Relaxed structures: HfAgZn14

One point defect at a time was put into HfAgZn14: Zn vacancy (next to 12 Zn); Zn vacancy (next to 1 Ag, 1 Hf and 12 Zn). The perfect cell has 32 atoms. Its lattice was held, and the atoms relaxed.

HfAgZn14 (Amm2), relaxed in r2SCAN:
{"group": "Amm2", "cell": {"a": 8.441, "b": 6.287, "c": 9.144}, "sites": [["Ag", "2a", 0, 0, 0.5597], ["Hf", "2a", 0, 0, 0.9989], ["Zn", "2b", 0.5, 0, 0.0168], ["Zn", "2b", 0.5, 0, 0.5849], ["Zn", "4c", 0.2463, 0, 0.7577], ["Zn", "4c", 0.2576, 0, 0.1946], ["Zn", "4d", 0, 0.2053, 0.2772], ["Zn", "4e", 0.5, 0.2113, 0.2985], ["Zn", "8f", 0.2581, 0.2153, 0.4741]]}

A neutral Zn vacancy (next to 12 Zn) in HfAgZn14 (Amm2), 32-atom cell, relaxed in r2SCAN:
{"group": "Pmm2", "cell": {"a": 6.287, "b": 8.441, "c": 9.144}, "sites": [["Ag", "1a", 0, 0, 0.5558], ["Ag", "1c", 0.5, 0, 0.0638], ["Hf", "1a", 0, 0, 0.0034], ["Hf", "1c", 0.5, 0, 0.503], ["Zn", "1b", 0, 0.5, 0.0118], ["Zn", "1d", 0.5, 0.5, 0.0859], ["Zn", "1d", 0.5, 0.5, 0.5152], ["Zn", "2e", 0.2047, 0, 0.2813], ["Zn", "2e", 0.2969, 0, 0.783], ["Zn", "2f", 0.2087, 0.5, 0.3041], ["Zn", "2f", 0.2285, 0.5, 0.7534], ["Zn", "2g", 0, 0.2354, 0.7558], ["Zn", "2g", 0, 0.2592, 0.1945], ["Zn", "2h", 0.5, 0.2451, 0.2673], ["Zn", "2h", 0.5, 0.2638, 0.7028], ["Zn", "4i", 0.2132, 0.2652, 0.4854], ["Zn", "4i", 0.2869, 0.2645, 0.9695]]}

A neutral Zn vacancy (next to 12 Zn) in HfAgZn14 (Amm2), 32-atom cell, relaxed in PBEsol:
{"group": "Pmm2", "cell": {"a": 6.245, "b": 8.415, "c": 9.082}, "sites": [["Ag", "1a", 0, 0, 0.5555], ["Ag", "1c", 0.5, 0, 0.0633], ["Hf", "1a", 0, 0, 0.0039], ["Hf", "1c", 0.5, 0, 0.5036], ["Zn", "1b", 0, 0.5, 0.0129], ["Zn", "1d", 0.5, 0.5, 0.0834], ["Zn", "1d", 0.5, 0.5, 0.5154], ["Zn", "2e", 0.2048, 0, 0.2817], ["Zn", "2e", 0.2969, 0, 0.7831], ["Zn", "2f", 0.2105, 0.5, 0.3031], ["Zn", "2f", 0.2275, 0.5, 0.7532], ["Zn", "2g", 0, 0.2344, 0.7558], ["Zn", "2g", 0, 0.259, 0.1956], ["Zn", "2h", 0.5, 0.2443, 0.2658], ["Zn", "2h", 0.5, 0.2639, 0.703], ["Zn", "4i", 0.213, 0.2653, 0.4853], ["Zn", "4i", 0.286, 0.2637, 0.9702]]}

A neutral Zn vacancy (next to 1 Ag, 1 Hf and 12 Zn) in HfAgZn14 (Amm2), 32-atom cell, relaxed in r2SCAN:
31
Lattice="0 -6.2867 0 8.4406 0 0 0 0 9.1444" pbc="T T T"
Hf 8.352 0 0.033
Zn 4.237 0 0.063
Ag 0.071 -3.143 0.57
Zn 4.115 -3.143 0.722
Zn 2.172 0 1.704
Zn 6.237 0 1.813
Zn 6.393 -3.143 2.315
Zn 2.095 -3.143 2.412
Zn 0.033 -5.01 2.583
Zn 0.033 -1.276 2.583
Zn 4.189 -4.939 2.713
Zn 4.189 -1.347 2.713
Zn 6.281 -4.906 4.306
Zn 6.281 -1.38 4.306
Zn 2.196 -4.96 4.44
Zn 2.196 -1.327 4.44
Hf 0.03 -3.143 4.59
Zn 4.197 -3.143 4.756
Ag 0.009 0 5.171
Zn 4.25 0 5.316
Zn 2.16 -3.143 6.419
Zn 6.3 -3.143 6.355
Zn 6.377 0 6.946
Zn 0.008 -4.449 7.142
Zn 0.008 -1.838 7.142
Zn 4.237 -4.477 7.265
Zn 4.237 -1.81 7.265
Zn 2.146 -4.635 8.739
Zn 2.146 -1.651 8.739
Zn 6.242 -4.45 8.946
Zn 6.242 -1.837 8.946

A neutral Zn vacancy (next to 1 Ag, 1 Hf and 12 Zn) in HfAgZn14 (Amm2), 32-atom cell, relaxed in PBEsol:
31
Lattice="0 -6.2449 0 8.4147 0 0 0 0 9.082" pbc="T T T"
Hf 8.332 0 0.039
Zn 4.212 0 0.087
Ag 0.059 -3.122 0.555
Zn 4.106 -3.122 0.702
Zn 2.16 0 1.715
Zn 6.219 0 1.804
Zn 6.377 -3.122 2.297
Zn 2.073 -3.122 2.375
Zn 0.027 -4.975 2.568
Zn 0.027 -1.27 2.568
Zn 4.178 -4.892 2.69
Zn 4.178 -1.353 2.69
Zn 6.265 -4.875 4.283
Zn 6.265 -1.37 4.283
Zn 2.185 -4.92 4.404
Zn 2.185 -1.325 4.404
Hf 0.028 -3.122 4.563
Zn 4.196 -3.122 4.725
Ag 0.011 0 5.13
Zn 4.235 0 5.268
Zn 6.282 -3.122 6.323
Zn 2.161 -3.122 6.371
Zn 6.368 0 6.892
Zn 0.019 -4.421 7.092
Zn 0.019 -1.824 7.092
Zn 4.22 -4.465 7.212
Zn 4.22 -1.78 7.212
Zn 2.136 -4.598 8.692
Zn 2.136 -1.646 8.692
Zn 6.224 -4.43 8.882
Zn 6.224 -1.815 8.882
